Relaxed structures: Sc2MnS4

One point defect at a time was put into Sc2MnS4: S vacancy; Sc vacancy; Sc-on-Mn antisite. The perfect cell has 28 atoms. Its lattice was held, and the atoms relaxed.

Sc2MnS4 (Fd-3m), spin-polarized, not the ground state, relaxed in r2SCAN:
{"group": "Fd-3m", "origin": 2, "cell": {"a": 10.605}, "sites": [["Mn", "8b", 0.125, 0.125, 0.625], ["S", "32e", 0.0066, 0.0066, 0.2434], ["Sc", "16c", 0, 0, 0]]}

Sc2MnS4 (Fd-3m), spin-polarized, not the ground state, relaxed in PBEsol:
{"group": "Fd-3m", "origin": 2, "cell": {"a": 10.453}, "sites": [["Mn", "8b", 0.125, 0.125, 0.625], ["S", "32e", 0.0053, 0.0053, 0.2447], ["Sc", "16c", 0, 0, 0]]}

A neutral S vacancy in Sc2MnS4 (Fd-3m), 28-atom cell, spin-polarized, not the ground state, relaxed in r2SCAN:
27
Lattice="-5.3024 0 5.3024 -5.3024 0 -5.3024 0 -10.6049 0" pbc="T T T"
Mn -5.294 -5.253 -5.294
S -4.074 -1.269 -4.074
Sc -3.953 -9.262 -3.953
S -3.905 -6.635 -3.905
S -6.623 -3.826 -3.888
Mn -3.665 -3.7 -3.665
Sc -6.558 -1.303 -3.668
S -3.83 -9.2 -1.369
S -1.407 -6.52 -1.407
Sc -1.303 -8.922 -1.303
S -6.579 -6.599 -1.277
Sc -4.004 -6.579 -1.315
Sc -6.576 -4.041 -1.273
S -9.19 -3.826 -1.321
Sc -8.97 -1.303 -1.256
S -4.019 -4.015 -1.247
S -6.521 -1.38 -1.219
Mn -5.164 -10.496 0.138
S -1.248 -9.38 1.223
Sc -6.617 -6.579 1.299
S -4.026 -6.527 1.276
S -6.549 -4.015 1.283
Sc -3.972 -3.952 1.331
S -6.672 -9.2 1.472
S -3.817 -1.353 1.485
Mn -2.675 -7.986 2.628
S -4.079 -9.38 4.055

A neutral Sc vacancy in Sc2MnS4 (Fd-3m), 28-atom cell, spin-polarized, not the ground state, relaxed in r2SCAN:
{"group": "P2/m", "cell": {"a": 7.499, "b": 7.499, "c": 10.605, "beta": 90.0}, "sites": [["Mn", "2m", 0.255, 0, 0.8714], ["Mn", "2n", 0.2451, 0.5, 0.6223], ["S", "2m", 0.0154, 0, 0.2549], ["S", "2m", 0.4874, 0, 0.2539], ["S", "2n", 0.0143, 0.5, 0.243], ["S", "2n", 0.4932, 0.5, 0.2445], ["S", "4o", 0.2349, 0.2496, 0.4949], ["S", "4o", 0.2503, 0.2625, 0.006], ["Sc", "1b", 0, 0.5, 0], ["Sc", "1c", 0, 0, 0.5], ["Sc", "1e", 0.5, 0.5, 0], ["Sc", "4o", 0.2568, 0.2463, 0.2522]]}

A neutral Sc vacancy in Sc2MnS4 (Fd-3m), 28-atom cell, spin-polarized, not the ground state, relaxed in PBEsol:
{"group": "P2/m", "cell": {"a": 7.392, "b": 7.392, "c": 10.453, "beta": 90.0}, "sites": [["Mn", "2m", 0.2538, 0, 0.8723], ["Mn", "2n", 0.2428, 0.5, 0.6206], ["S", "2m", 0.014, 0, 0.2534], ["S", "2m", 0.493, 0, 0.2521], ["S", "2n", 0.0124, 0.5, 0.2452], ["S", "2n", 0.499, 0.5, 0.2462], ["S", "4o", 0.2387, 0.2517, 0.4984], ["S", "4o", 0.2503, 0.2592, 0.0057], ["Sc", "1b", 0, 0.5, 0], ["Sc", "1c", 0, 0, 0.5], ["Sc", "1e", 0.5, 0.5, 0], ["Sc", "4o", 0.2589, 0.2466, 0.2544]]}

A neutral Sc-on-Mn antisite in Sc2MnS4 (Fd-3m), 28-atom cell, spin-polarized, not the ground state, relaxed in r2SCAN:
{"group": "P-4m2", "cell": {"a": 7.499, "c": 10.605}, "sites": [["Mn", "1d", 0, 0, 0.5], ["Mn", "2g", 0, 0.5, 0.748], ["S", "4j", 0, 0.2393, 0.8821], ["S", "4j", 0, 0.2626, 0.369], ["S", "4k", 0.2343, 0.5, 0.1331], ["S", "4k", 0.2639, 0.5, 0.62], ["Sc", "1b", 0.5, 0.5, 0], ["Sc", "4j", 0, 0.2438, 0.1268], ["Sc", "4k", 0.2487, 0.5, 0.3791]]}

A neutral Sc-on-Mn antisite in Sc2MnS4 (Fd-3m), 28-atom cell, spin-polarized, not the ground state, relaxed in PBEsol:
{"group": "P-4m2", "cell": {"a": 7.392, "c": 10.453}, "sites": [["Mn", "1d", 0, 0, 0.5], ["Mn", "2g", 0, 0.5, 0.7483], ["S", "4j", 0, 0.2428, 0.8814], ["S", "4j", 0, 0.2598, 0.3708], ["S", "4k", 0.2337, 0.5, 0.1339], ["S", "4k", 0.2617, 0.5, 0.6219], ["Sc", "1b", 0.5, 0.5, 0], ["Sc", "4j", 0, 0.2428, 0.1273], ["Sc", "4k", 0.2484, 0.5, 0.38]]}
